Relaxed structures: TaReSe4

Hydrostatic pressure was applied to TaReSe4. The atoms and the lattice relaxed at each pressure.

TaReSe4 (P-6m2), at 0.5 GPa, relaxed in PBE+D3(BJ) (VASP):
{"group": "P-6m2", "cell": {"a": 3.38, "c": 12.211}, "sites": [["Re", "1d", "1/3", "2/3", 0.5], ["Se", "2g", 0, 0, 0.3696], ["Se", "2h", "1/3", "2/3", 0.1386], ["Ta", "1a", 0, 0, 0]]}

TaReSe4 (P-6m2), at 1 GPa, relaxed in PBE+D3(BJ) (VASP):
{"group": "P-6m2", "cell": {"a": 3.37, "c": 12.156}, "sites": [["Re", "1d", "1/3", "2/3", 0.5], ["Se", "2g", 0, 0, 0.3686], ["Se", "2h", "1/3", "2/3", 0.1394], ["Ta", "1a", 0, 0, 0]]}

TaReSe4 (P-6m2), at 1.5 GPa, relaxed in PBE+D3(BJ) (VASP):
{"group": "P-6m2", "cell": {"a": 3.361, "c": 12.108}, "sites": [["Re", "1d", "1/3", "2/3", 0.5], ["Se", "2g", 0, 0, 0.3676], ["Se", "2h", "1/3", "2/3", 0.1402], ["Ta", "1a", 0, 0, 0]]}
